Relaxed structures: AuSbTe2

Biaxial strain was applied to AuSbTe2 in the (11-20) plane. Positive strain is tensile. The atoms and the rest of the lattice relaxed, so that the only stress is the imposed one.

AuSbTe2 (R3m), relaxed in PBE (VASP):
{"group": "R3m", "cell": {"a": 4.265, "c": 21.21}, "sites": [["Au", "3a", 0, 0, 0.3754], ["Sb", "3a", 0, 0, 0.6365], ["Te", "3a", 0, 0, 0.1079], ["Te", "3a", 0, 0, 0.8803]]}

AuSbTe2 (R3m), -1.5% biaxial strain in the (11-20) plane, relaxed in PBE (VASP):
{"group": "Cm", "cell": {"a": 7.277, "b": 4.337, "c": 7.372, "beta": 109.21}, "sites": [["Au", "2a", 0.1252, 0.5, 0.8747], ["Sb", "2a", 0.3623, 0, 0.0902], ["Te", "2a", 0.118, 0, 0.3609], ["Te", "2a", 0.3945, 0.5, 0.6741]]}

AuSbTe2 (R3m), -3% biaxial strain in the (11-20) plane, relaxed in PBE (VASP):
{"group": "Cm", "cell": {"a": 7.166, "b": 4.412, "c": 7.26, "beta": 109.21}, "sites": [["Au", "2a", 0.1254, 0.5, 0.8751], ["Sb", "2a", 0.3612, 0, 0.0901], ["Te", "2a", 0.1165, 0, 0.3617], ["Te", "2a", 0.3969, 0.5, 0.6731]]}

AuSbTe2 (R3m), -4.5% biaxial strain in the (11-20) plane, relaxed in PBE (VASP):
{"group": "Cm", "cell": {"a": 7.055, "b": 4.494, "c": 7.148, "beta": 109.21}, "sites": [["Au", "2a", 0.1255, 0.5, 0.8751], ["Sb", "2a", 0.3608, 0, 0.0904], ["Te", "2a", 0.1149, 0, 0.3618], ["Te", "2a", 0.3988, 0.5, 0.6727]]}

AuSbTe2 (R3m), -4.5% biaxial strain in the (11-20) plane, other dimensions held, relaxed in PBE (VASP):
{"group": "Cm", "cell": {"a": 7.055, "b": 4.265, "c": 7.148, "beta": 109.21}, "sites": [["Au", "2a", 0.1259, 0.5, 0.8768], ["Sb", "2a", 0.3621, 0, 0.0914], ["Te", "2a", 0.1195, 0, 0.3652], ["Te", "2a", 0.3925, 0.5, 0.6667]]}
